Relaxed structures: MoVSe2Te2

In MoVSe2Te2, every Mo atom was replaced by Sn or W. Each began in the structure of MoVSe2Te2, and the atoms and the lattice relaxed within its symmetry.

MoVSe2Te2 (P3m1), spin-polarized, relaxed in SCAN+rVV10 (VASP):
{"group": "P3m1", "cell": {"a": 3.421, "c": 13.584}, "sites": [["Mo", "1c", "2/3", "1/3", 0.2314], ["Se", "1a", 0, 0, 0.1136], ["Se", "1c", "2/3", "1/3", 0.8807], ["Te", "1a", 0, 0, 0.367], ["Te", "1c", "2/3", "1/3", 0.6364], ["V", "1a", 0, 0, 0.7709]]}

SnVSe2Te2 (P3m1), spin-polarized, unstable to distortion according to a learned potential, relaxed in rVV10 (our DFT code):
{"group": "P3m1", "cell": {"a": 3.638, "c": 14.18}, "sites": [["Se", "1a", 0, 0, 0.0906], ["Se", "1c", "2/3", "1/3", 0.8756], ["Sn", "1c", "2/3", "1/3", 0.2121], ["Te", "1a", 0, 0, 0.4043], ["Te", "1c", "2/3", "1/3", 0.6445], ["V", "1a", 0, 0, 0.773]]}

WVSe2Te2 (P3m1), spin-polarized, relaxed in SCAN+rVV10 (VASP):
{"group": "P3m1", "cell": {"a": 3.417, "c": 13.596}, "sites": [["Se", "1a", 0, 0, 0.1136], ["Se", "1c", "2/3", "1/3", 0.8806], ["Te", "1a", 0, 0, 0.3672], ["Te", "1c", "2/3", "1/3", 0.6364], ["V", "1a", 0, 0, 0.7708], ["W", "1c", "2/3", "1/3", 0.2314]]}
